Relaxed structures: Ga2S2Te

In Ga2S2Te, one Ga atom in 12 was replaced by Zn, Sn or Hg. All runs used one cell of 30 atoms, in which the atoms and the lattice relaxed.

Zn substituting for Ga in Ga2S2Te (I41md), 1 in 12, spin-polarized, relaxed in PBEsol (GPAW):
30
Lattice="0 -7.0501 0 -7.0653 0 0.0197 -3.4907 -3.525 -15.2948" pbc="T T T"
S -8.807 -3.525 -13.912
S -5.213 -3.525 -13.909
Ga -3.476 -8.993 -13.631
Ga -3.476 -5.107 -13.631
Te -7.033 -7.05 -12.74
S -3.483 -8.798 -11.359
S -3.483 -5.303 -11.359
Ga -9.019 -7.05 -11.107
Zn -5.071 -7.05 -11.071
Te -6.948 -3.525 -10.188
S -8.766 -7.05 -8.803
S -5.284 -7.05 -8.771
Ga -7.004 -8.592 -8.542
Ga -7.004 -5.508 -8.542
Te -3.561 -3.525 -7.664
S -7.081 -5.255 -6.24
S -7.081 -1.795 -6.24
Ga -5.509 -3.525 -5.992
Ga -1.59 -3.525 -6.022
Te -3.551 -7.05 -5.122
S -5.267 -3.525 -3.695
S -1.801 -3.525 -3.717
Ga -3.532 -5.1 -3.46
Ga -3.532 -1.95 -3.46
Te -7.069 -7.05 -2.561
S -3.528 -5.318 -1.16
S -3.528 -1.732 -1.16
Ga -5.108 -7.05 -0.909
Ga -1.948 -7.05 -0.909
Te -0.025 -3.525 -0.022

Hg substituting for Ga in Ga2S2Te (I41md), 1 in 12, spin-polarized, relaxed in PBEsol (GPAW):
30
Lattice="0 -7.0705 0 -7.1264 0 0.0664 -3.4222 -3.5352 -15.3619" pbc="T T T"
Te -10.516 -7.07 -15.293
S -8.74 -3.535 -13.962
S -5.101 -3.535 -13.983
Ga -3.355 -9.036 -13.692
Ga -3.355 -5.105 -13.692
Te -7.224 -7.07 -13.023
S -3.344 -8.881 -11.419
S -3.344 -5.26 -11.419
Ga -9.034 -7.07 -11.171
Hg -5.276 -7.07 -11.203
Te -6.907 -3.535 -10.117
S -8.733 -7.07 -8.868
S -5.263 -7.07 -8.659
Ga -6.993 -8.611 -8.488
Ga -6.993 -5.53 -8.488
Te -3.619 -3.535 -7.626
S -7.153 -5.263 -6.192
S -7.153 -1.807 -6.192
Ga -1.608 -3.535 -6.027
Ga -5.571 -3.535 -5.949
Te -3.577 -7.07 -5.11
S -5.282 -3.535 -3.658
S -1.813 -3.535 -3.718
Ga -3.542 -5.113 -3.455
Ga -3.542 -1.957 -3.455
Te -7.1 -7.07 -2.515
S -3.519 -5.345 -1.154
S -3.519 -1.726 -1.154
Ga -5.111 -7.07 -0.893
Ga -1.926 -7.07 -0.914
